Ba3Sr3Sn2Te8 (Pm)

This crystal was derived from Ba3SnS4 (Pmm2) by replacing S by Te, then replacing 50% of the Ba by Sr in an ordered pattern.

Method
We optimised the atoms and lattice with plane-wave HSE06 in VASP, keeping the symmetry. For comparison we relaxed it with r2SCAN (VASP) and the machine-learned potential PET-OMAD-S.

Computing times, on virtual CPUs of a shared Intel Xeon server
Method | k-points | One run
HSE06 (VASP) | 2×2×1 | 5.6 min on 8 CPUs
r2SCAN (VASP) | 4×4×2 | 3.9 min on 16 CPUs
LAK (VASP) | 4×4×2 | 52 min on 4 CPUs
TASK (VASP) | 4×4×2 | 31 min on 6 CPUs
PBEsol0 (VASP) | 2×2×1 | 3.4 min on 8 CPUs
PET-OMAD-S | n/a | under 1 s on 1 CPU
One run is the wall time to compute the 16-atom cell from scratch, at fixed geometry with those k-points, plus any analysis of its bands, orbitals and charges, which differs between methods. Semilocal runs correct the energies, forces and stresses of HSE06 (VASP) for a coarse k-mesh, and a single run's time leaves them out.

Spin-orbit coupling is left out of the properties listed below, though the crystal holds Te. The HSE06 k-mesh is coarse, which can put its gap about 0.1 eV off.

Properties
Method | Band gap (eV) | Formation energy (eV/atom) | Volume per atom (Å³) | Bulk modulus (GPa)
HSE06 | 1.44 | −1.527 | 39.29 | n/a
r2SCAN | 1.22 | −1.583 | 39.66 | n/a
PET-OMAD-S | n/a | −1.339 | 37.62 | 32

In HSE06 the gap is nearly direct in this ordered cell; the conduction edge is mainly Sn p. The hybrid PBEsol0 in the program VASP disagrees on the band gap, giving 2.11 eV.

Stability
At 0 K, PET-OMAD-S finds no imaginary vibration in a supercell of 64 atoms. Its HSE06 energy of mixing from Ba3SnTe4 and Sr3SnTe4 in the Pmm2 structure is +15 meV/atom.

Structure
The crystal is monoclinic (Pm). Its primitive cell in POSCAR format:
Ba3Sr3Sn2Te8
1.0
-4.7622 0 -4.87
4.7611 0 -4.869
0 -13.556 0
Te Sn Sr Ba
8 2 3 3
Direct
0.5099 0.01 0
0.0099 0.5095 0
0.5468 0.0437 0.5
0.0503 0.5545 0.5
0.5106 0.5108 0.7401
0.0111 0.0103 0.7463
0.5106 0.5108 0.2599
0.0111 0.0103 0.2537
0.4968 0.4978 0.5
0.995 0.9963 0.5
0.0098 0.0093 0
0.5125 0.012 0.7464
0.5125 0.012 0.2536
0.5097 0.5099 0
0.0112 0.5109 0.7466
0.0112 0.5109 0.2534